Relaxed structures: Li2Ba2PAs

In Li2Ba2PAs, every P atom was replaced by Sb or Bi. Each began in the structure of Li2Ba2PAs, and the atoms and the lattice relaxed within its symmetry.

Li2Ba2PAs (P-6m2), relaxed in PBEsol (VASP):
{"group": "P-6m2", "cell": {"a": 4.533, "c": 8.598}, "sites": [["As", "1f", "2/3", "1/3", 0.5], ["Ba", "2h", "1/3", "2/3", 0.2459], ["Li", "1b", 0, 0, 0.5], ["Li", "1e", "2/3", "1/3", 0], ["P", "1a", 0, 0, 0]]}

Li2Ba2PAs (P-6m2), relaxed in LDA (GPAW):
{"group": "P-6m2", "cell": {"a": 4.496, "c": 8.547}, "sites": [["As", "1f", "2/3", "1/3", 0.5], ["Ba", "2h", "1/3", "2/3", 0.2461], ["Li", "1b", 0, 0, 0.5], ["Li", "1e", "2/3", "1/3", 0], ["P", "1a", 0, 0, 0]]}

Li2Ba2PAs (P-6m2), relaxed in SCAN+rVV10 (VASP):
{"group": "P-6m2", "cell": {"a": 4.546, "c": 8.751}, "sites": [["As", "1f", "2/3", "1/3", 0.5], ["Ba", "2h", "1/3", "2/3", 0.2461], ["Li", "1b", 0, 0, 0.5], ["Li", "1e", "2/3", "1/3", 0], ["P", "1a", 0, 0, 0]]}

Li2Ba2SbAs (P-6m2), relaxed in PBEsol (VASP):
{"group": "P-6m2", "cell": {"a": 4.739, "c": 8.802}, "sites": [["As", "1f", "2/3", "1/3", 0.5], ["Ba", "2h", "1/3", "2/3", 0.2599], ["Li", "1b", 0, 0, 0.5], ["Li", "1e", "2/3", "1/3", 0], ["Sb", "1a", 0, 0, 0]]}

Li2Ba2SbAs (P-6m2), relaxed in LDA (GPAW):
{"group": "P-6m2", "cell": {"a": 4.69, "c": 8.734}, "sites": [["As", "1f", "2/3", "1/3", 0.5], ["Ba", "2h", "1/3", "2/3", 0.2598], ["Li", "1b", 0, 0, 0.5], ["Li", "1e", "2/3", "1/3", 0], ["Sb", "1a", 0, 0, 0]]}

Li2Ba2BiAs (P-6m2), relaxed in LDA (GPAW):
{"group": "P-6m2", "cell": {"a": 4.736, "c": 8.775}, "sites": [["As", "1f", "2/3", "1/3", 0.5], ["Ba", "2h", "1/3", "2/3", 0.2628], ["Bi", "1a", 0, 0, 0], ["Li", "1b", 0, 0, 0.5], ["Li", "1e", "2/3", "1/3", 0]]}

Li2Ba2BiAs (P-6m2), relaxed in SCAN+rVV10 (VASP):
{"group": "P-6m2", "cell": {"a": 4.793, "c": 8.986}, "sites": [["As", "1f", "2/3", "1/3", 0.5], ["Ba", "2h", "1/3", "2/3", 0.2623], ["Bi", "1a", 0, 0, 0], ["Li", "1b", 0, 0, 0.5], ["Li", "1e", "2/3", "1/3", 0]]}
